Relaxed structures: RuAl2

In RuAl2, one Ru atom in 8 was replaced by V or Ga. All runs used one cell of 24 atoms, in which the atoms and the lattice relaxed.

V substituting for Ru in RuAl2 (Fddd), 1 in 8, spin-polarized, relaxed in r2SCAN:
{"group": "I222", "cell": {"a": 8.017, "b": 8.81, "c": 9.465}, "sites": [["Al", "4e", 0.1666, 0, 0], ["Al", "4f", 0.1724, 0, 0.5], ["Al", "8k", 0.079, 0.2464, 0.373], ["Al", "8k", 0.0793, 0.2503, 0.8746], ["Al", "8k", 0.1708, 0.4988, 0.2486], ["Ru", "2d", 0, 0.5, 0], ["Ru", "4i", 0, 0, 0.2497], ["Ru", "8k", 0.2487, 0.2516, 0.6212], ["V", "2b", 0, 0.5, 0.5]]}

V substituting for Ru in RuAl2 (Fddd), 1 in 8, spin-polarized, relaxed in PBEsol:
{"group": "I222", "cell": {"a": 8.013, "b": 8.792, "c": 9.447}, "sites": [["Al", "4e", 0.1672, 0, 0], ["Al", "4f", 0.1725, 0, 0.5], ["Al", "8k", 0.0789, 0.2472, 0.3734], ["Al", "8k", 0.0791, 0.2504, 0.8745], ["Al", "8k", 0.1708, 0.4985, 0.2492], ["Ru", "2d", 0, 0.5, 0], ["Ru", "4i", 0, 0, 0.2498], ["Ru", "8k", 0.2487, 0.2517, 0.6213], ["V", "2b", 0, 0.5, 0.5]]}

V substituting for Ru in RuAl2 (Fddd), 1 in 8, spin-polarized, relaxed in HSE06:
{"group": "I222", "cell": {"a": 8.01, "b": 8.773, "c": 9.453}, "sites": [["Al", "4e", 0.1661, 0, 0], ["Al", "4f", 0.1728, 0, 0.5], ["Al", "8k", 0.0782, 0.2457, 0.3726], ["Al", "8k", 0.0792, 0.2503, 0.8748], ["Al", "8k", 0.1712, 0.499, 0.248], ["Ru", "2d", 0, 0.5, 0], ["Ru", "4i", 0, 0, 0.2496], ["Ru", "8k", 0.249, 0.2513, 0.6212], ["V", "2b", 0, 0.5, 0.5]]}

Ga substituting for Ru in RuAl2 (Fddd), 1 in 8, relaxed in r2SCAN:
{"group": "I222", "cell": {"a": 8.024, "b": 8.965, "c": 9.37}, "sites": [["Al", "4e", 0.166, 0, 0], ["Al", "4f", 0.1708, 0, 0.5], ["Al", "8k", 0.077, 0.2441, 0.372], ["Al", "8k", 0.083, 0.2511, 0.8757], ["Al", "8k", 0.1721, 0.4976, 0.7524], ["Ga", "2b", 0, 0.5, 0.5], ["Ru", "2d", 0, 0.5, 0], ["Ru", "4i", 0, 0, 0.2465], ["Ru", "8k", 0.2464, 0.2568, 0.1265]]}

Ga substituting for Ru in RuAl2 (Fddd), 1 in 8, relaxed in PBEsol:
{"group": "I222", "cell": {"a": 8.027, "b": 8.952, "c": 9.359}, "sites": [["Al", "4e", 0.1657, 0, 0], ["Al", "4f", 0.1709, 0, 0.5], ["Al", "8k", 0.0772, 0.2441, 0.3722], ["Al", "8k", 0.0828, 0.2512, 0.8756], ["Al", "8k", 0.1724, 0.4978, 0.7525], ["Ga", "2b", 0, 0.5, 0.5], ["Ru", "2d", 0, 0.5, 0], ["Ru", "4i", 0, 0, 0.2466], ["Ru", "8k", 0.2463, 0.2565, 0.1262]]}
